Relaxed structures: RhCuAl4

Films of RhCuAl4 with (100) faces were cut to different thicknesses. Each has the bulk's composition, and bare surfaces. The in-plane lattice was held at the bulk's, and all atoms relaxed.

The (100) surface of RhCuAl4 (I422), 6.0 Å film, relaxed in PBEsol (Quantum ESPRESSO):
12
Lattice="5.9759 0 0 0 4.9925 0 0 0 17.9616" pbc="T T F"
Al 4.979 1.517 6.626
Al 0.997 3.476 6.626
Cu 2.988 0 7.354
Rh 2.988 2.496 7.637
Al 1.023 1.212 8.428
Al 4.953 3.78 8.428
Al 4.01 1.284 9.534
Al 1.965 3.708 9.534
Rh 0 0 10.325
Cu 0 2.496 10.608
Al 1.991 0.979 11.336
Al 3.985 4.013 11.336

The (100) surface of RhCuAl4 (I422), 9.0 Å film, relaxed in PBEsol (Quantum ESPRESSO):
18
Lattice="5.9759 0 0 0 4.9925 0 0 0 20.9572" pbc="T T F"
Al 4.997 1.434 6.699
Al 0.979 3.559 6.699
Cu 2.988 0 7.403
Rh 2.988 2.496 7.592
Al 1.065 1.219 8.516
Al 4.911 3.773 8.516
Al 3.96 1.262 9.534
Al 2.015 3.731 9.534
Rh 0 0 10.479
Cu 0 2.496 10.479
Al 2.015 1.262 11.423
Al 3.96 3.731 11.423
Al 4.911 1.219 12.442
Al 1.065 3.773 12.442
Rh 2.988 2.496 13.365
Cu 2.988 0 13.554
Al 0.979 1.434 14.259
Al 4.997 3.559 14.259

The (100) surface of RhCuAl4 (I422), 12.0 Å film, relaxed in PBEsol (Quantum ESPRESSO):
24
Lattice="5.9759 0 0 0 4.9925 0 0 0 23.9529" pbc="T T F"
Al 5.001 1.381 6.739
Al 0.975 3.612 6.739
Cu 2.988 0 7.411
Rh 2.988 2.496 7.581
Al 1.075 1.219 8.52
Al 4.9 3.774 8.52
Al 3.945 1.268 9.551
Al 2.031 3.725 9.551
Rh 0 0 10.478
Cu 0 2.496 10.494
Al 1.994 1.268 11.465
Al 3.982 3.725 11.465
Al 4.982 1.229 12.488
Al 0.994 3.764 12.488
Cu 2.988 0 13.459
Rh 2.988 2.496 13.475
Al 0.957 1.229 14.402
Al 5.019 3.764 14.402
Al 4.063 1.278 15.433
Al 1.913 3.715 15.433
Rh 0 0 16.372
Cu 0 2.496 16.542
Al 2.013 1.115 17.214
Al 3.963 3.877 17.214
